Relaxed structures: W4Se3Te5

In W4Se3Te5, one Te atom in 15 (site 3 of 5) was replaced by As, Sb or I. All runs used one cell of 36 atoms, in which the atoms and the lattice relaxed.

W4Se3Te5 (P3m1), relaxed in r2SCAN+rVV10:
{"group": "P3m1", "cell": {"a": 3.446, "c": 27.602}, "sites": [["Se", "1b", "1/3", "2/3", 0.6872], ["Se", "1c", "2/3", "1/3", 0.4407], ["Se", "1c", "2/3", "1/3", 0.9337], ["Te", "1b", "1/3", "2/3", 0.0548], ["Te", "1b", "1/3", "2/3", 0.1879], ["Te", "1b", "1/3", "2/3", 0.5622], ["Te", "1c", "2/3", "1/3", 0.3157], ["Te", "1c", "2/3", "1/3", 0.8087], ["W", "1b", "1/3", "2/3", 0.3827], ["W", "1b", "1/3", "2/3", 0.8757], ["W", "1c", "2/3", "1/3", 0.1215], ["W", "1c", "2/3", "1/3", 0.6292]]}

W4Se3Te5 (P3m1), relaxed in rVV10:
{"group": "P3m1", "cell": {"a": 3.503, "c": 27.687}, "sites": [["Se", "1b", "1/3", "2/3", 0.4418], ["Se", "1b", "1/3", "2/3", 0.9345], ["Se", "1c", "2/3", "1/3", 0.6881], ["Te", "1b", "1/3", "2/3", 0.315], ["Te", "1b", "1/3", "2/3", 0.8077], ["Te", "1c", "2/3", "1/3", 0.0537], ["Te", "1c", "2/3", "1/3", 0.1887], ["Te", "1c", "2/3", "1/3", 0.5614], ["W", "1b", "1/3", "2/3", 0.1213], ["W", "1b", "1/3", "2/3", 0.6293], ["W", "1c", "2/3", "1/3", 0.3829], ["W", "1c", "2/3", "1/3", 0.8756]]}

As substituting for Te (site 3 of 5) in W4Se3Te5 (P3m1), 1 in 15, spin-polarized, relaxed in r2SCAN+rVV10:
{"group": "P31m", "cell": {"a": 5.963, "c": 27.284}, "sites": [["As", "1a", 0, 0, 0.3196], ["Se", "1a", 0, 0, 0.4414], ["Se", "1a", 0, 0, 0.9348], ["Se", "2b", "1/3", "2/3", 0.4378], ["Se", "2b", "1/3", "2/3", 0.9347], ["Se", "3c", 0, 0.3332, 0.6865], ["Te", "1a", 0, 0, 0.8083], ["Te", "2b", "1/3", "2/3", 0.3138], ["Te", "2b", "1/3", "2/3", 0.8083], ["Te", "3c", 0, 0.332, 0.1911], ["Te", "3c", 0, 0.3337, 0.56], ["Te", "3c", 0, 0.3337, 0.0563], ["W", "1a", 0, 0, 0.1235], ["W", "1a", 0, 0, 0.6278], ["W", "2b", "1/3", "2/3", 0.1238], ["W", "2b", "1/3", "2/3", 0.6279], ["W", "3c", 0, 0.322, 0.3805], ["W", "3c", 0, 0.3333, 0.8762]]}

As substituting for Te (site 3 of 5) in W4Se3Te5 (P3m1), 1 in 15, spin-polarized, relaxed in rVV10:
{"group": "P31m", "cell": {"a": 6.061, "c": 27.423}, "sites": [["As", "1a", 0, 0, 0.3188], ["Se", "1a", 0, 0, 0.4424], ["Se", "1a", 0, 0, 0.9355], ["Se", "2b", "1/3", "2/3", 0.4387], ["Se", "2b", "1/3", "2/3", 0.9354], ["Se", "3c", 0, 0.3332, 0.6874], ["Te", "1a", 0, 0, 0.8075], ["Te", "2b", "1/3", "2/3", 0.3133], ["Te", "2b", "1/3", "2/3", 0.8075], ["Te", "3c", 0, 0.3318, 0.1917], ["Te", "3c", 0, 0.3338, 0.5594], ["Te", "3c", 0, 0.3338, 0.0553], ["W", "1a", 0, 0, 0.1232], ["W", "1a", 0, 0, 0.628], ["W", "2b", "1/3", "2/3", 0.1236], ["W", "2b", "1/3", "2/3", 0.6281], ["W", "3c", 0, 0.3215, 0.3807], ["W", "3c", 0, 0.3333, 0.8761]]}

Sb substituting for Te (site 3 of 5) in W4Se3Te5 (P3m1), 1 in 15, spin-polarized, relaxed in r2SCAN+rVV10:
{"group": "P31m", "cell": {"a": 5.977, "c": 27.403}, "sites": [["Sb", "1a", 0, 0, 0.314], ["Se", "1a", 0, 0, 0.4422], ["Se", "1a", 0, 0, 0.9337], ["Se", "2b", "1/3", "2/3", 0.4414], ["Se", "2b", "1/3", "2/3", 0.9337], ["Se", "3c", 0, 0.3333, 0.6866], ["Te", "1a", 0, 0, 0.8081], ["Te", "2b", "1/3", "2/3", 0.317], ["Te", "2b", "1/3", "2/3", 0.8081], ["Te", "3c", 0, 0.333, 0.0547], ["Te", "3c", 0, 0.3334, 0.5608], ["Te", "3c", 0, 0.3336, 0.1887], ["W", "1a", 0, 0, 0.1218], ["W", "1a", 0, 0, 0.6282], ["W", "2b", "1/3", "2/3", 0.1216], ["W", "2b", "1/3", "2/3", 0.6283], ["W", "3c", 0, 0.329, 0.3842], ["W", "3c", 0, 0.3333, 0.8755]]}

Sb substituting for Te (site 3 of 5) in W4Se3Te5 (P3m1), 1 in 15, spin-polarized, relaxed in rVV10:
{"group": "P31m", "cell": {"a": 6.075, "c": 27.534}, "sites": [["Sb", "1a", 0, 0, 0.3128], ["Se", "1a", 0, 0, 0.443], ["Se", "1a", 0, 0, 0.9345], ["Se", "2b", "1/3", "2/3", 0.442], ["Se", "2b", "1/3", "2/3", 0.9346], ["Se", "3c", 0, 0.3333, 0.6877], ["Te", "1a", 0, 0, 0.8073], ["Te", "2b", "1/3", "2/3", 0.3161], ["Te", "2b", "1/3", "2/3", 0.8073], ["Te", "3c", 0, 0.3331, 0.0537], ["Te", "3c", 0, 0.3334, 0.5604], ["Te", "3c", 0, 0.3335, 0.1893], ["W", "1a", 0, 0, 0.1215], ["W", "1a", 0, 0, 0.6286], ["W", "2b", "1/3", "2/3", 0.1213], ["W", "2b", "1/3", "2/3", 0.6286], ["W", "3c", 0, 0.3283, 0.3841], ["W", "3c", 0, 0.3334, 0.8756]]}

I substituting for Te (site 3 of 5) in W4Se3Te5 (P3m1), 1 in 15, relaxed in r2SCAN+rVV10:
{"group": "P31m", "cell": {"a": 5.973, "c": 27.56}, "sites": [["I", "1a", 0, 0, 0.3145], ["Se", "1a", 0, 0, 0.4391], ["Se", "1a", 0, 0, 0.9339], ["Se", "2b", "1/3", "2/3", 0.441], ["Se", "2b", "1/3", "2/3", 0.9339], ["Se", "3c", 0, 0.3334, 0.6873], ["Te", "1a", 0, 0, 0.8088], ["Te", "2b", "1/3", "2/3", 0.3144], ["Te", "2b", "1/3", "2/3", 0.8089], ["Te", "3c", 0, 0.3332, 0.1883], ["Te", "3c", 0, 0.3332, 0.5622], ["Te", "3c", 0, 0.3335, 0.0551], ["W", "1a", 0, 0, 0.1217], ["W", "1a", 0, 0, 0.6293], ["W", "2b", "1/3", "2/3", 0.1218], ["W", "2b", "1/3", "2/3", 0.6292], ["W", "3c", 0, 0.3333, 0.8759], ["W", "3c", 0, 0.3403, 0.3826]]}

I substituting for Te (site 3 of 5) in W4Se3Te5 (P3m1), 1 in 15, relaxed in rVV10:
{"group": "P31m", "cell": {"a": 6.072, "c": 27.663}, "sites": [["I", "1a", 0, 0, 0.314], ["Se", "1a", 0, 0, 0.4401], ["Se", "1a", 0, 0, 0.9347], ["Se", "2b", "1/3", "2/3", 0.4424], ["Se", "2b", "1/3", "2/3", 0.9347], ["Se", "3c", 0, 0.3334, 0.6882], ["Te", "1a", 0, 0, 0.8079], ["Te", "2b", "1/3", "2/3", 0.3138], ["Te", "2b", "1/3", "2/3", 0.8079], ["Te", "3c", 0, 0.3331, 0.5614], ["Te", "3c", 0, 0.3332, 0.1889], ["Te", "3c", 0, 0.3334, 0.0538], ["W", "1a", 0, 0, 0.1214], ["W", "1a", 0, 0, 0.6294], ["W", "2b", "1/3", "2/3", 0.1215], ["W", "2b", "1/3", "2/3", 0.6293], ["W", "3c", 0, 0.3332, 0.8758], ["W", "3c", 0, 0.3419, 0.3831]]}
